Relaxed structures: MnFeTe2

Films of MnFeTe2 with (10-10) faces were cut to different thicknesses. Each has the bulk's composition, and bare surfaces. The in-plane lattice was held at the bulk's, and all atoms relaxed.

MnFeTe2 (P-3m1), spin-polarized, relaxed in PBEsol (Quantum ESPRESSO):
{"group": "P-3m1", "cell": {"a": 4.095, "c": 5.214}, "sites": [["Fe", "1b", 0, 0, 0.5], ["Mn", "1a", 0, 0, 0], ["Te", "2d", "1/3", "2/3", 0.2738]]}

The (10-10) surface of MnFeTe2 (P-3m1), 3.5 Å film, spin-polarized, relaxed in PBEsol (Quantum ESPRESSO):
4
Lattice="4.0941 0 0 0 5.2138 0 0 0 15.3484" pbc="T T F"
Te 0 1.449 6.474
Mn 2.047 0 7.674
Fe 2.047 2.607 7.674
Te 0 3.765 8.874

The (10-10) surface of MnFeTe2 (P-3m1), 7.0 Å film, spin-polarized, relaxed in PBEsol (Quantum ESPRESSO):
8
Lattice="4.0941 0 0 0 5.2138 0 0 0 18.8711" pbc="T T F"
Te 0 1.463 6.488
Mn 2.047 0.077 7.719
Fe 2.047 2.533 7.744
Te 0 3.784 8.76
Te 2.047 1.43 10.111
Fe 0 2.681 11.127
Mn 0 5.137 11.152
Te 2.047 3.751 12.383

The (10-10) surface of MnFeTe2 (P-3m1), 10.6 Å film, spin-polarized, relaxed in PBEsol (Quantum ESPRESSO):
12
Lattice="4.0941 0 0 0 5.2138 0 0 0 22.3938" pbc="T T F"
Te 0 1.503 6.444
Mn 2.047 0.061 7.653
Fe 2.047 2.536 7.733
Te 0 3.796 8.802
Te 2.047 1.434 10.068
Mn 0 0 11.197
Fe 0 2.607 11.197
Te 2.047 3.78 12.325
Te 0 1.418 13.591
Fe 2.047 2.678 14.661
Mn 2.047 5.152 14.741
Te 0 3.711 15.95

The (10-10) surface of MnFeTe2 (P-3m1), 14.1 Å film, spin-polarized, relaxed in PBEsol (Quantum ESPRESSO):
16
Lattice="4.0941 0 0 0 5.2138 0 0 0 25.9164" pbc="T T F"
Te 0 1.489 6.432
Mn 2.047 0.057 7.651
Fe 2.047 2.534 7.723
Te 0 3.791 8.794
Te 2.047 1.446 10.061
Fe 0 2.603 11.202
Mn 0 5.202 11.157
Te 2.047 3.8 12.364
Te 0 1.414 13.552
Fe 2.047 2.611 14.714
Mn 2.047 0.012 14.759
Te 0 3.767 15.855
Te 2.047 1.423 17.123
Fe 0 2.68 18.193
Mn 0 5.157 18.266
Te 2.047 3.725 19.484
